Relaxed structures: Co5Pd

A uniaxial stress strained Co5Pd along [1-100]. Positive strain is tensile. Indices refer to the conventional cell of the ordered crystal (R32). On the hexagonal axes of the simpler crystal in which Co and Pd aren't told apart, [1-100] is of the type <11-20>. The atoms and the rest of the lattice relaxed, so that the only stress is the imposed one.

Co5Pd (R32), -1% uniaxial strain along [1-100], spin-polarized, relaxed in PBEsol (VASP):
{"group": "C2", "cell": {"a": 7.488, "b": 4.386, "c": 4.765, "beta": 121.56}, "sites": [["Co", "2a", 0, 0.3251, 0], ["Co", "4c", 0.1637, 0.8352, 0.0008], ["Co", "4c", 0.1655, 0.0014, 0.499], ["Pd", "2b", 0, 0.5018, 0.5]]}

Co5Pd (R32), -2% uniaxial strain along [1-100], spin-polarized, relaxed in PBEsol (VASP):
{"group": "C2", "cell": {"a": 7.412, "b": 4.404, "c": 4.757, "beta": 121.23}, "sites": [["Co", "2a", 0, 0.3237, 0], ["Co", "4c", 0.1642, 0.8336, 0.0015], ["Co", "4c", 0.1646, 0.0028, 0.4987], ["Pd", "2b", 0, 0.5035, 0.5]]}

Co5Pd (R32), -3% uniaxial strain along [1-100], spin-polarized, relaxed in PBEsol (VASP):
{"group": "C2", "cell": {"a": 7.336, "b": 4.423, "c": 4.749, "beta": 120.91}, "sites": [["Co", "2a", 0, 0.3223, 0], ["Co", "4c", 0.1637, 0.0042, 0.4984], ["Co", "4c", 0.1647, 0.8321, 0.0024], ["Pd", "2b", 0, 0.5052, 0.5]]}

Co5Pd (R32), -3% uniaxial strain along [1-100], other dimensions held, spin-polarized, relaxed in PBEsol (VASP):
{"group": "C2", "cell": {"a": 7.336, "b": 4.367, "c": 4.733, "beta": 121.11}, "sites": [["Co", "2a", 0, 0.3237, 0], ["Co", "4c", 0.1643, 0.8333, 0.0016], ["Co", "4c", 0.1647, 0.003, 0.499], ["Pd", "2b", 0, 0.5037, 0.5]]}
